Computed properties of MnWFeB2 (Cmmm)

MnWFeB2 was built from Mn2FeB2 (P4/mbm) by replacing 50% of the Mn by W in an ordered pattern.

Structure relaxed by PBEsol in the program VASP. Also run on that structure: r2SCAN (GPAW). Relaxed separately: the machine-learned potential SevenNet-l3i5.

Computing times, on virtual CPUs of a shared Intel Xeon server
Method | k-points | One run
PBEsol (VASP) | 6×6×11 | not given
r2SCAN (GPAW) | 6×6×11 | 3.9 min on 8 CPUs
TM (VASP) | 6×6×11 | not given
SevenNet-l3i5 | n/a | under 1 s on 1 CPU
PBEsol+DMFT (w2dynamics) | 12×6×6 | not given
One run is the wall time to compute the 10-atom cell from scratch, at fixed geometry with those k-points, plus any analysis of its bands, orbitals and charges, which differs between methods. DMFT's k-points and times are for primitive cells, which can have fewer atoms, and one run covers its bands and all the iterations of its loop.

The formation energy's elemental references include antiferromagnetic fcc Mn. The density of states is a broadened average over interpolated bands, and can be 20% or more from the value at the Fermi level itself. Bulk MnWFeB2 was computed with parallel spins. At its relaxed geometry under PBEsol, one antiparallel start ends within 15 meV per magnetic atom, so the true order is left open.

The crystal is orthorhombic (Cmmm). Its primitive cell in extended XYZ format, in Å:
10
Lattice="5.4279 0.0736 0 0.0736 5.4279 0 0 0 3.1707" pbc="T T T"
B 2.172 4.849 1.585
B 3.329 0.652 1.585
B 0.735 2.016 1.585
B 4.767 3.485 1.585
W 1.017 3.694 0
W 4.485 1.808 0
Mn 1.791 0.96 0
Mn 3.71 4.542 0
Fe 0 0 1.585
Fe 2.751 2.751 1.585

Property | Method and value
Formation energy (eV/atom) | PBEsol gives −0.419, SevenNet-l3i5 gives −0.375
Spin moment per atom (μB) | PBEsol gives 0.41, r2SCAN gives 0.81
Volume per atom (Å³) | PBEsol gives 9.34, SevenNet-l3i5 gives 9.70
Bulk modulus (GPa) | SevenNet-l3i5 gives 282
Density of states within 0.4 eV of E_F (states/eV per atom) | PBEsol gives 0.79, r2SCAN gives 0.51

It has no band gap in PBEsol, and the states at the Fermi level are mainly Fe d and Mn d. LDA in the program GPAW has no result, as it didn't converge within the allowed steps. Dynamical mean-field theory (PBEsol+DMFT in w2dynamics; U = 6.6 eV and J = 0.82 eV on Fe d; U = 6 eV and J = 0.76 eV on Mn d) describes the paramagnet at 600 K. Such results depend on U and J. The paramagnet is a metal whose quasiparticles are damped, so its mass enhancement is rough. It has a mass enhancement of 2.1 and unscreened d moments of up to 0.9 μB.

At 0 K, SevenNet-l3i5 finds no imaginary vibration in a supercell of 80 atoms. Its PBEsol energy of mixing from Mn2FeB2 and W2FeB2 in the P4/mbm structure is +23 meV/atom.